Computed properties of In2B2N2SbAs (R3m)

This crystal was derived from InBNP (R3m; itself made from BN by substitution) by replacing P by Sb, then making a 1 + 1 superlattice of Sb and As (0001) planes (on the ordered crystal's own axes).

The geometry is from PBEsol (our DFT code, 420 eV cutoff) under symmetry constraints. Values from the machine-learned potential PET-OMat-S, r2SCAN (our DFT code) and PBE (VASP) follow a separate relaxation.

Computing times, on virtual CPUs of a shared Intel Xeon (Granite Rapids) server
Method | k-points | One run
PBEsol (our DFT code) | 12×12×12 | 2.9 min on 2 CPUs
PBE (VASP) | 12×12×12 | not given
r2SCAN (our DFT code) | 12×12×12 | 2.6 min on 2 CPUs
PET-OMat-S | n/a | under 1 s on 1 CPU
One run is the wall time to compute the 8-atom cell from scratch, at fixed geometry with those k-points, plus any analysis of its bands, orbitals and charges, which differs between methods.

The density of states is a broadened average over interpolated bands, and can be 20% or more from the value at the Fermi level itself.

data_In2B2N2SbAs
_symmetry_space_group_name_H-M 'R3m'
_symmetry_Int_Tables_number 160
_cell_length_a 3.536
_cell_length_b 3.536
_cell_length_c 35.284
_cell_angle_alpha 90
_cell_angle_beta 90
_cell_angle_gamma 120
loop_
_atom_site_label
_atom_site_fract_x
_atom_site_fract_y
_atom_site_fract_z
B1 0 0 0.7574
B2 0 0 0.2629
N1 0 0 0.8005
N2 0 0 0.3057
As1 0 0 0.0695
Sb1 0 0 0.5691
In1 0 0 0.4895
In2 0 0 0.9954

Method | Formation energy (eV/atom) | Volume per atom (Å³) | Bulk modulus (GPa) | Density of states within 0.4 eV of E_F (states/eV per atom)
PBEsol | 0.000 | 15.92 | n/a | 0.09
PET-OMat-S | 0.011 | 16.47 | 95 | n/a
r2SCAN | −0.059 | 16.14 | n/a | 0.07
PBE | 0.052 | 16.56 | n/a | 0.09

It has no band gap in PBEsol.

At 0 K, PET-OMat-S finds no imaginary vibration in a supercell of 32 atoms.